Relaxed structures: Pb2ZnS3

In Pb2ZnS3, every Zn atom was replaced by Mg, Cd or Hg. Each began in the structure of Pb2ZnS3, and the atoms and the lattice relaxed within its symmetry.

Pb2ZnS3 (P-3m1), unstable to distortion according to a learned potential, relaxed in PBE (GPAW):
{"group": "P-3m1", "cell": {"a": 4.006, "c": 20.055}, "sites": [["Pb", "2c", 0, 0, 0.2263], ["Pb", "2d", "1/3", "2/3", 0.4088], ["S", "1a", 0, 0, 0], ["S", "1b", 0, 0, 0.5], ["S", "2d", "1/3", "2/3", 0.1338], ["S", "2d", "1/3", "2/3", 0.6824], ["Zn", "2d", "1/3", "2/3", 0.9306]]}

Pb2CdS3 (P-3m1), held on the lattice of Pb2ZnS3, relaxed in PBE (GPAW):
{"group": "P-3m1", "cell": {"a": 4.006, "c": 20.049}, "sites": [["Cd", "2d", "1/3", "2/3", 0.9258], ["Pb", "2c", 0, 0, 0.2351], ["Pb", "2d", "1/3", "2/3", 0.4117], ["S", "1a", 0, 0, 0], ["S", "1b", 0, 0, 0.5], ["S", "2d", "1/3", "2/3", 0.1463], ["S", "2d", "1/3", "2/3", 0.6765]]}
